Orthorhombic Ir2Pd2CoNi3Si4 from first principles

Ir2Pd2CoNi3Si4 was derived from IrPdNi2Si2 (P4mm) by replacing 25% of the Ni by Co in an ordered pattern.

How was it computed?
Our DFT code relaxed the cell in r2SCAN, with our DFT code's soft PAW datasets, plane waves to 500 eV, Gaussian smearing of 0.1 eV. That geometry also served for PBEsol+SOC (VASP). A copy was also relaxed with PBEsol (our DFT code).

Computing times, on virtual CPUs of a shared AMD EPYC server
Method | k-points | One run
r2SCAN (our DFT code) | 7×7×7 | 2.5 min on 1 CPU
PBEsol (our DFT code) | 7×7×7 | 92 s on 1 CPU
PBEsol+SOC (VASP) | 7×7×7 | not given
r2SCAN+rVV10 (our DFT code) | 7×7×7 | 80 s on 1 CPU
One run is the wall time to compute the 12-atom cell from scratch, at fixed geometry with those k-points, plus any analysis of its bands, orbitals and charges, which differs between methods.

The properties listed below are for a state with no moment on Co or Ni. The density of states is a broadened average over interpolated bands, and can be 20% or more from the value at the Fermi level itself.

What does the calculation predict?
Property | Method and value
Formation energy (eV/atom) | r2SCAN gives −0.547, PBEsol gives −0.621
Volume per atom (Å³) | r2SCAN gives 12.33, PBEsol gives 12.23
Bulk modulus (GPa) | r2SCAN gives 233, PBEsol gives 238
Density of states within 0.4 eV of E_F (states/eV per atom) | r2SCAN gives 0.49, PBEsol gives 0.54, PBEsol+SOC gives 0.54
Shear modulus (GPa) | r2SCAN gives 76, PBEsol gives 74
Debye temperature from elasticity (K) | r2SCAN gives 389, PBEsol gives 384

It has no band gap in r2SCAN.

What is known of its stability?
At 0 K, PBEsol finds no imaginary vibration at the zone centre.

Where are the atoms?
The crystal is orthorhombic (Fmm2). Its primitive cell in extended XYZ format, in Å:
12
Lattice="-3.4853 3.5104 0 -3.4853 -3.5104 0 3.4853 0 6.046" pbc="T T T"
Si -0.081 0 4.557
Si -3.404 0 4.557
Si -1.743 -1.797 1.487
Si -1.743 1.797 1.487
Co -5.228 0 0.049
Ni 1.743 0 6.002
Ni 0 -1.755 6.043
Ni 0 1.755 6.043
Pd -1.743 -1.846 3.85
Pd -1.743 1.846 3.85
Ir -0.143 0 2.178
Ir -3.342 0 2.178